Crystal record: VMn8 (I4/mmm)

This crystal was derived from VW8 (I4/mmm) by replacing W by Mn.

Method
VASP relaxed the cell in PBEsol, with PBE PAW potentials (V_sv, Mn_pv), a 500 eV cutoff, Gaussian smearing of 0.1 eV. A copy was also relaxed with the machine-learned potential PET-OMat-S.

Computing times, on virtual CPUs of a shared AMD EPYC server
Method | k-points | One run
PBEsol (VASP) | 11×11×11 | not given
PET-OMat-S | n/a | under 1 s on 1 CPU
PBEsol+DMFT (w2dynamics) | 14×14×14 | 19 min on 16 CPUs
One run is the wall time to compute the 9-atom cell from scratch, at fixed geometry with those k-points, plus any analysis of its bands, orbitals and charges, which differs between methods. DMFT's k-points and times are for primitive cells, which can have fewer atoms, and one run covers its bands and all the iterations of its loop.

A machine-learned potential finds that this structure, once disturbed, distorts and gains at least 11 meV per atom. The formation energy's elemental references include antiferromagnetic fcc Mn. The density of states is a broadened average over interpolated bands, and can be 20% or more from the value at the Fermi level itself. The spins were started parallel, and another order may lie lower.

Structure
The crystal is tetragonal (I4/mmm). Its primitive cell in JSON:
{"lattice_angstrom": [[0.0, -2.7833, 0.0], [4.1635, -1.3916, 4.1635], [-4.1635, 1.3916, 4.1635]], "species": ["V", "Mn", "Mn", "Mn", "Mn", "Mn", "Mn", "Mn", "Mn"], "fractional": [[0.0, 0.0, 0.0], [0.6669, 0.0, 0.3338], [0.3331, 0.0, 0.6662], [0.3331, 0.3338, 0.0], [0.6669, 0.6662, 0.0], [0.6649, 0.3351, 0.6649], [0.3351, 0.6649, 0.3351], [0.0, 0.6649, 0.6649], [0.0, 0.3351, 0.3351]]}

Properties
Formation energy (eV/atom): PBEsol gives 0.008, PET-OMat-S gives −0.004
Spin moment per atom (μB): PBEsol gives 0.58
Volume per atom (Å³): PBEsol gives 10.72, PET-OMat-S gives 11.33
Density of states at E_F (states/eV per atom): PBEsol gives 1.64

It has no band gap in PBEsol, and the states at the Fermi level are mainly Mn d. Dynamical mean-field theory (PBEsol+DMFT in w2dynamics; U = 6 eV and J = 0.76 eV on Mn d; U = 4.9 eV and J = 0.64 eV on V d) describes the paramagnet at 600 K. Such results depend on U and J. The paramagnet is a metal whose quasiparticles are damped, so its mass enhancement is rough. It has a mass enhancement of 2.2 and unscreened d moments of up to 1.2 μB.

Stability
At 0 K, PET-OMat-S finds it unstable, with imaginary vibration at the zone centre (down to 57i cm⁻¹).